Relaxed structures: RbLaCl4

Films of RbLaCl4 with (11-20) faces were cut to different thicknesses. Each has the bulk's composition, and bare surfaces. Indices refer to the conventional cell of the ordered crystal (R-3m). The in-plane lattice was held at the bulk's, and all atoms relaxed.

The (11-20) surface of RbLaCl4 (R-3m), 5.1 Å film, relaxed in PBE (VASP):
12
Lattice="9.1674 0.0001 0 -2.8338 8.3608 0 0 0 15.5485" pbc="T T F"
Cl 3.929 2.505 6.059
Cl 2.405 5.856 6.059
Rb -1.417 4.18 6.461
Cl 7.113 0.877 6.775
Cl -0.78 7.484 6.775
La 4.584 0 7.345
La 3.167 4.18 8.203
Cl 0.637 3.304 8.774
Cl 5.696 5.057 8.774
Rb 0 0 9.088
Cl 3.822 1.676 9.49
Cl 2.512 6.685 9.49

The (11-20) surface of RbLaCl4 (R-3m), 7.6 Å film, relaxed in PBE (VASP):
18
Lattice="9.1674 0.0001 0 -2.8338 8.3608 0 0 0 18.097" pbc="T T F"
Cl 6.971 0.72 5.687
Cl -0.638 7.641 5.687
Rb -1.417 4.18 6.425
La 4.584 0 6.722
Cl 4.305 2.855 6.757
Cl 2.028 5.506 6.757
Rb 0 0 9.048
Cl 3.05 0.681 9.048
Cl 0.492 3.228 9.048
La 3.167 4.18 9.048
Cl 5.842 5.133 9.048
Cl 3.284 7.68 9.048
Cl 4.305 2.855 11.34
Cl 2.028 5.506 11.34
La 4.584 0 11.375
Rb -1.417 4.18 11.671
Cl 6.971 0.72 12.41
Cl -0.638 7.641 12.41

The (11-20) surface of RbLaCl4 (R-3m), 10.2 Å film, relaxed in PBE (VASP):
24
Lattice="9.1674 0.0001 0 -2.8338 8.3608 0 0 0 20.6455" pbc="T T F"
Cl 7.057 0.79 6.169
Cl -0.724 7.571 6.169
Rb -1.417 4.18 6.278
Cl 4.064 2.743 6.469
Cl 2.269 5.618 6.469
La 4.584 0 7.012
Cl 0.519 3.305 8.742
Cl 5.815 5.056 8.742
Rb 0 0 8.819
La 3.167 4.18 8.771
Cl 3.242 1.037 9.299
Cl 3.091 7.324 9.299
Cl 4.508 3.144 11.347
Cl 1.825 5.217 11.347
Rb -1.417 4.18 11.827
La 4.584 0 11.874
Cl 7.232 0.876 11.904
Cl -0.898 7.485 11.904
La 3.167 4.18 13.633
Cl 3.686 1.437 14.177
Cl 2.647 6.924 14.177
Rb 0 0 14.367
Cl 0.693 3.391 14.476
Cl 5.64 4.97 14.476
